Relaxed structures: InTe

In InTe, every In atom was replaced by Ga or La. Each began in the structure of InTe, and the atoms and the lattice relaxed within its symmetry.

InTe (Fm-3m), relaxed in PBEsol+SOC (VASP):
{"group": "Fm-3m", "cell": {"a": 6.165}, "sites": [["In", "4a", 0, 0, 0], ["Te", "4b", 0, 0, 0.5]]}

GaTe (Fm-3m), relaxed in PBEsol+SOC (VASP):
{"group": "Fm-3m", "cell": {"a": 5.81}, "sites": [["Ga", "4a", 0, 0, 0], ["Te", "4b", 0, 0, 0.5]]}

GaTe (Fm-3m), relaxed in PBE+D3(BJ) (CP2K):
{"group": "Fm-3m", "cell": {"a": 5.847}, "sites": [["Ga", "4a", 0, 0, 0], ["Te", "4b", 0, 0, 0.5]]}

LaTe (Fm-3m), relaxed in PBEsol+SOC (VASP):
{"group": "Fm-3m", "cell": {"a": 6.39}, "sites": [["La", "4a", 0, 0, 0], ["Te", "4b", 0, 0, 0.5]]}

LaTe (Fm-3m), relaxed in PBE+D3(BJ) (CP2K):
{"group": "Fm-3m", "cell": {"a": 6.424}, "sites": [["La", "4a", 0, 0, 0], ["Te", "4b", 0, 0, 0.5]]}

LaTe (Fm-3m), held on the lattice of InTe, relaxed in PBEsol+SOC (VASP):
{"group": "Fm-3m", "cell": {"a": 6.165}, "sites": [["La", "4a", 0, 0, 0], ["Te", "4b", 0, 0, 0.5]]}

LaTe (Fm-3m), held on the lattice of InTe, relaxed in PBE+D3(BJ) (CP2K):
{"group": "Fm-3m", "cell": {"a": 6.206}, "sites": [["La", "4a", 0, 0, 0], ["Te", "4b", 0, 0, 0.5]]}
